Crystal record: TaNiP (Pnma)

The starting structure is Materials Project mp-1102041.

Method
VASP relaxed the atoms and the lattice in PBE, with PBE PAW potentials (P, Ni_pv, Ta_pv), a 520 eV cutoff, Gaussian smearing of 0.1 eV and 4×7×4 k-points along the computed cell's own vectors. The spins are collinear and spin–orbit coupling is left out, so no moment has an orbital part. An atom's moment is the part within a sphere round it, so the atoms' moments needn't add up to the cell's.

Computing times, on virtual CPUs of a shared Intel Xeon server
Method | k-points | Work | Runs | Total CPU time
PBE (VASP) | 4×7×4 | 1 cell of 12 atoms, relaxed | 5 | 3 h
A total includes any relaxation, mostly from another method's geometry, and further runs for band edges, spin states, other properties or references, whose cells and meshes can differ.

The PBE formation energy is against the pure elements, each relaxed by the same method, and has no fitted corrections. In a test on known compounds, such values lay typically 0.05 eV per atom from measured enthalpies, and over 0.18 in one case of ten. It doesn't show whether the crystal is stable against other compounds.

Results
Net spin moment of the 12-atom cell: PBE gives 0.00 μB
Formation energy: PBE gives −0.762 eV/atom
Volume: PBE gives 12.97 Å³ per atom

In PBE the state given has no atom with a moment of 0.1 μB or more, and no gap or one of under 0.1 eV. Its spins started with sizes of 1.5 μB on Ni. The crystal was first relaxed from a start with parallel spins, and two other patterns of signs were then tried at that geometry. Both ended with much the same moments as the first. An order that wasn't tried may lie lower. The relaxation kept the symmetry of the atoms and their starting spins. Any distortions of under 0.02 Å were then averaged out.

Structure
The crystal is orthorhombic (Pnma). Its 12-atom cell in extended XYZ format, in Å:
12
Lattice="6.1181 0 0 0 3.5759 0 0 0 7.1135" pbc="T T T"
P 4.785 0.894 4.434
P 1.726 0.894 6.237
P 1.333 2.682 2.68
P 4.392 2.682 0.877
Ni 3.975 0.894 6.625
Ni 0.916 0.894 4.045
Ni 2.143 2.682 0.489
Ni 5.202 2.682 3.068
Ta 3.194 0.894 2.377
Ta 0.135 0.894 1.18
Ta 2.924 2.682 4.736
Ta 5.983 2.682 5.934

Spin moments in μB, in the same order of atoms:
PBE: 0.00 0.00 0.00 0.00 0.00 0.00 0.00 0.00 0.00 0.00 0.00 0.00